Relaxed structures: ScIr2

Biaxial strain was applied to ScIr2 in the (110) plane. Positive strain is tensile. The atoms and the rest of the lattice relaxed, so that the only stress is the imposed one.

ScIr2 (Fd-3m), -0.8% biaxial strain in the (110) plane, relaxed in PBE (VASP):
{"group": "Imma", "cell": {"a": 5.195, "b": 5.27, "c": 7.347}, "sites": [["Ir", "4b", 0, 0, 0.5], ["Ir", "4c", 0.25, 0.25, 0.25], ["Sc", "4e", 0, 0.25, 0.8758]]}

ScIr2 (Fd-3m), +0.8% biaxial strain in the (110) plane, relaxed in PBE (VASP):
{"group": "Imma", "cell": {"a": 5.205, "b": 5.279, "c": 7.465}, "sites": [["Ir", "4b", 0, 0, 0.5], ["Ir", "4c", 0.25, 0.25, 0.25], ["Sc", "4e", 0, 0.25, 0.8759]]}

ScIr2 (Fd-3m), +1.6% biaxial strain in the (110) plane, relaxed in PBE (VASP):
{"group": "Imma", "cell": {"a": 5.173, "b": 5.321, "c": 7.525}, "sites": [["Ir", "4b", 0, 0, 0.5], ["Ir", "4c", 0.25, 0.25, 0.25], ["Sc", "4e", 0, 0.25, 0.877]]}

ScIr2 (Fd-3m), +1.6% biaxial strain in the (110) plane, other dimensions held, relaxed in PBE (VASP):
{"group": "Imma", "cell": {"a": 5.237, "b": 5.321, "c": 7.525}, "sites": [["Ir", "4b", 0, 0, 0.5], ["Ir", "4c", 0.25, 0.25, 0.25], ["Sc", "4e", 0, 0.25, 0.8762]]}
